Orthorhombic B2NP from first principles

The starting structure is that of BN (R3m), with 1/2 of the N replaced by P in one ordered arrangement.

PBE+D3(BJ): plane-wave DFT (Quantum ESPRESSO), gave the structure
HSEsol: hybrid DFT (VASP), at the PBE+D3(BJ) geometry
PET-MAD-S 1.6+D3(BJ): machine-learned potential, relaxed for itself
r2SCAN+rVV10: meta-GGA DFT (VASP), relaxed for itself

Computing times, on virtual CPUs of a shared server
Method | k-points | One run
PBE+D3(BJ) (Quantum ESPRESSO) | 10×11×10 | 46 s on 1 CPU
r2SCAN+rVV10 (VASP) | 10×11×10 | not given
HSEsol (VASP) | 6×6×6 | not given
PET-MAD-S 1.6+D3(BJ) | n/a | under 1 s on 1 CPU
One run is the wall time to compute the 4-atom cell from scratch, at fixed geometry with those k-points, plus any analysis of its bands, orbitals and charges, which differs between methods.

The HSEsol k-mesh misses a band edge, which was reached by a step of 0.13 eV along the PBE+D3(BJ) bands. The formation energy's elemental references include orthorhombic P. In r2SCAN+rVV10, the conduction edge lies off the points of symmetry and was only roughly located, which at times puts the electron mass 10% or more off.

Property | Method and value
Band gap (eV) | PBE+D3(BJ) gives 0.26, HSEsol gives 0.90, r2SCAN+rVV10 gives 0.49
Formation energy (eV/atom) | PBE+D3(BJ) gives −0.351, r2SCAN+rVV10 gives −0.417
Volume per atom (Å³) | PBE+D3(BJ) gives 10.46, PET-MAD-S 1.6+D3(BJ) gives 10.48, r2SCAN+rVV10 gives 10.55
Bulk modulus (GPa) | PBE+D3(BJ) gives 164, PET-MAD-S 1.6+D3(BJ) gives 173
Harmonic-mean electron mass (m_e) | r2SCAN+rVV10 gives 0.576
Harmonic-mean hole mass (m_e) | r2SCAN+rVV10 gives 0.26

The tight-binding model GFN1-xTB disagrees on the harmonic-mean electron mass, giving 0.723 m_e.

At 0 K, PBE+D3(BJ) finds no imaginary vibration at the zone centre.

{"space_group": "Amm2 (No. 38)", "abc_angstrom": [2.871, 3.261, 8.942], "angles": [90, 90, 90], "sites": [["B", "2a", 0, 0, 0.1599], ["B", "2b", 0.5, 0, 0.3985], ["N", "2b", 0.5, 0, 0.2432], ["P", "2a", 0, 0, 0.528]]}